Computed properties of Ir21Al2Cd (Immm)

This crystal was built from Ir7Ga (Fm-3m) by replacing Ga by Cd, then replacing 66.7% of the Cd by Al in an ordered pattern.

Method
We optimised the atoms and lattice with plane-wave r2SCAN in our DFT code, keeping the symmetry. We then ran the hybrid HSE06 (our DFT code) on the result. For comparison we relaxed it with the machine-learned potential PET-MAD-S 1.6.

Computing times, on virtual CPUs of a shared Intel Xeon server
Method | k-points | One run
r2SCAN (our DFT code) | 6×6×6 | 3.5 min on 4 CPUs
r2SCAN (VASP) | 6×6×6 | not given
HSE06 (our DFT code) | 6×6×6 | 4 min on 16 CPUs
PET-MAD-S 1.6 | n/a | under 1 s on 1 CPU
One run is the wall time to compute the 24-atom cell from scratch, at fixed geometry with those k-points, plus any analysis of its bands, orbitals and charges, which differs between methods.

HSE06 tends to make a metal's bands too wide and its moments too large, so a GGA is often nearer to measurement. The density of states is a broadened average over interpolated bands, and can be 20% or more from the value at the Fermi level itself.

Structure
The crystal is orthorhombic, Immm (No. 71), with a = 5.455 Å, b = 7.690 Å, c = 16.353 Å. Its sites are Al 4j (0, 1/2, 0.1676); Cd 2b (1/2, 0, 0); Ir 4i (0, 0, 0.1647), 2c (0, 0, 1/2), 8k (1/4, 1/4, 1/4), 16o (0.244, 0.256, 0.0861), 4i (0, 0, 0.3342), 2a (0, 0, 0), 4j (1/2, 0, 0.1711), 2d (0, 1/2, 0).

Properties
Property | r2SCAN | HSE06 | PET-MAD-S 1.6
Formation energy (eV/atom) | −0.132 | n/a | −0.097
Volume per atom (Å³) | 14.29 | n/a | 14.30
Bulk modulus (GPa) | n/a | n/a | 256
Density of states within 0.4 eV of E_F (states/eV per atom) | 0.77 | 0.57 | n/a

It has no band gap in r2SCAN, and the states at the Fermi level are mainly Ir d. It has none in HSE06 either.

Stability
At 0 K, PET-MAD-S 1.6 finds no imaginary vibration in a supercell of 48 atoms. Its r2SCAN energy of mixing from Ir7Cd and Ir7Al in the Fm-3m structure is −13 meV/atom.